Monoclinic GdBiS3 from first principles

GdBiS3 was built from GdBiO3 (Cm) by replacing O by S.

How was it computed?
Structure relaxed by PBEsol in the program VASP. Also run on that structure: the hybrid HSE06 (VASP). Relaxed separately: the machine-learned potential MACE-MPA-0.

Computing times, on virtual CPUs of a shared Intel Xeon server
Method | k-points | One run
PBEsol (VASP) | 4×4×5 | 14 min on 16 CPUs
r2SCAN (VASP) | 4×4×5 | 13 min on 12 CPUs
rMS-RPBEl (VASP) | 4×4×5 | 27 min on 12 CPUs
LC-ωPBE (VASP) | 2×2×3 | 13 min on 16 CPUs
HSE06 (VASP) | 2×2×3 | 11 min on 16 CPUs
MACE-MPA-0 | n/a | under 1 s on 1 CPU
One run is the wall time to compute the 10-atom cell from scratch, at fixed geometry with those k-points, plus any analysis of its bands, orbitals and charges, which differs between methods.

A machine-learned potential finds that this structure, once disturbed, distorts and gains at least 23 meV per atom. Spin-orbit coupling is left out of the properties listed below, though the crystal holds Bi. The formation energy's elemental references include the S8 molecule. PBEsol: Without U the 4f levels lie too near the Fermi level. HSE06: An open 4f shell can settle in one of several states. The spins were started parallel, and another order may lie lower.

Where are the atoms?
data_GdBiS3
_symmetry_space_group_name_H-M 'Cm'
_symmetry_Int_Tables_number 8
_cell_length_a 10.388
_cell_length_b 10.163
_cell_length_c 5.391
_cell_angle_alpha 90
_cell_angle_beta 91.54
_cell_angle_gamma 90
loop_
_atom_site_label
_atom_site_fract_x
_atom_site_fract_y
_atom_site_fract_z
S1 0.121 0 0.9878
S2 0.4716 0 0.8213
S3 0.0231 0.1954 0.4822
S4 0.2617 0.3239 0.9916
Gd1 0.0134 0.2435 0.9802
Bi1 0.1809 0 0.5149
Bi2 0.7082 0 0.6681

What does the calculation predict?
Property | Method and value
Band gap (eV) | PBEsol gives 1.60, HSE06 gives 2.78
Formation energy (eV/atom) | PBEsol gives −1.128, MACE-MPA-0 gives −1.130
Spin moment per atom (μB) | PBEsol gives 1.40, HSE06 gives 1.40
Volume per atom (Å³) | PBEsol gives 28.45, MACE-MPA-0 gives 30.27

In PBEsol the valence edge is mainly S p; the conduction edge is mainly Gd f.

What is known of its stability?
At 0 K, MACE-MPA-0 finds it unstable, with imaginary vibration in a supercell of 80 atoms (down to 37i cm⁻¹).